Relaxed structures: Cs2AgF4

In Cs2AgF4, every Ag atom was replaced by Cu or Au. Each began in the structure of Cs2AgF4, and the atoms and the lattice relaxed within its symmetry.

Cs2CuF4 (I4/mmm), spin-polarized, unstable to distortion according to a learned potential, relaxed in PBE (GPAW):
{"group": "I4/mmm", "cell": {"a": 4.387, "c": 14.534}, "sites": [["Cs", "4e", 0, 0, 0.3566], ["Cu", "2a", 0, 0, 0], ["F", "4c", 0, 0.5, 0], ["F", "4e", 0, 0, 0.1344]]}

Cs2AuF4 (I4/mmm), unstable to distortion according to a learned potential, relaxed in PBE (GPAW):
{"group": "I4/mmm", "cell": {"a": 4.796, "c": 14.214}, "sites": [["Au", "2a", 0, 0, 0], ["Cs", "4e", 0, 0, 0.3617], ["F", "4c", 0, 0.5, 0], ["F", "4e", 0, 0, 0.1496]]}

Cs2CuF4 (I4/mmm), held on the lattice of Cs2AgF4, spin-polarized, relaxed in PBE (GPAW):
{"group": "I4/mmm", "cell": {"a": 4.54, "c": 14.816}, "sites": [["Cs", "4e", 0, 0, 0.3626], ["Cu", "2a", 0, 0, 0], ["F", "4c", 0, 0.5, 0], ["F", "4e", 0, 0, 0.1301]]}
